Tetragonal Zr4NiSi from first principles

Zr4NiSi was modelled from Zr4NiGe (I422) by replacing Ge by Si.

How was it computed?
The DFT code relaxed the cell in r2SCAN, with the DFT code's soft PAW datasets, plane waves to 500 eV, Gaussian smearing of 0.1 eV. A copy was also relaxed with PBEsol.

Computing times, on virtual CPUs of a shared AMD EPYC server
Method | k-points | One run
r2SCAN | 9×9×9 | 69 s on 1 CPU
PBEsol | 9×9×9 | 44 s on 1 CPU
r2SCAN+rVV10 | 9×9×9 | 47 s on 1 CPU
HSE06 | 7×7×7 | 74 s on 4 CPUs
HSEsol | 7×7×7 | 66 s on 4 CPUs
PBEsol+DMFT (w2dynamics) | 8×8×8 | not given
One run is the wall time to compute the 6-atom cell from scratch, at fixed geometry with those k-points, plus any analysis of its bands, orbitals and charges, which differs between methods. DMFT's k-points and times are for primitive cells, which can have fewer atoms, and one run covers its bands and all the iterations of its loop.

The properties listed below are for a state with no moment on Ni. The plasma energy is the unscreened one, from the bands' slopes on the Fermi surface, which was sampled on a fine grid of its own, and not on the k-mesh. It is not the plasmon's energy, which is shifted by transitions between bands. Among metals that have been measured, Drude fits to optical data mostly come within 10% of such values for simple and noble metals. They are up to about 40% lower for transition metals and their compounds, and lower still for strongly correlated ones. The mean over directions is a root mean square. The resistivity is only the part that phonons cause in a perfect, ordered crystal, by the Boltzmann equation with harmonic phonons and no thermal expansion. In tests, half of 74 compounds measured 1.1 to 2 times r2SCAN's value, or 1.2 to 2.1 times PBEsol's, in part from their defects. A quarter measured more, carbides often several times as much, and a few about a third less than was computed. With a mean free path under about 3 nm a real metal's resistivity begins to saturate. That is left out, and may be why PBEsol puts titanium's and vanadium's about 25% high. Vanadium's is 60% high in r2SCAN, which makes its coupling too strong. The mean over directions is the inverse of the mean conductivity, and is near a polycrystal's value.

Where are the atoms?
The crystal is tetragonal (I422). Its primitive cell in extended XYZ format, in Å:
6
Lattice="-3.2579 3.2579 2.6721 3.2579 -3.2579 2.6721 3.2579 3.2579 -2.6721" pbc="T T T"
Ni 0 0 0
Si 0 0 2.672
Zr 1.043 4.301 1.336
Zr 2.215 1.043 1.336
Zr -1.043 2.215 1.336
Zr 4.301 -1.043 1.336

What does the calculation predict?
Formation energy (eV/atom): r2SCAN gives −0.534, PBEsol gives −0.562
Volume per atom (Å³): r2SCAN gives 18.91, PBEsol gives 18.23
Resistivity from phonons at 300 K (mean over directions), in μΩ cm: r2SCAN gives 100, PBEsol gives 107
Drude plasma energy (mean over directions), in eV: r2SCAN gives 2.99, PBEsol gives 2.90

It has no band gap in r2SCAN, and the states at the Fermi level are mainly Zr d. It has none in HSE06 or HSEsol either. Dynamical mean-field theory (PBEsol+DMFT in w2dynamics; U = 8.5 eV and J = 0.93 eV on Ni d) describes the paramagnet at 600 K. Such results depend on U and J. The paramagnet is a Fermi liquid. It has a mass enhancement of 1.0 and no large unscreened d moment.

What is known of its stability?
At 0 K, r2SCAN finds no imaginary vibration in a supercell of 48 atoms.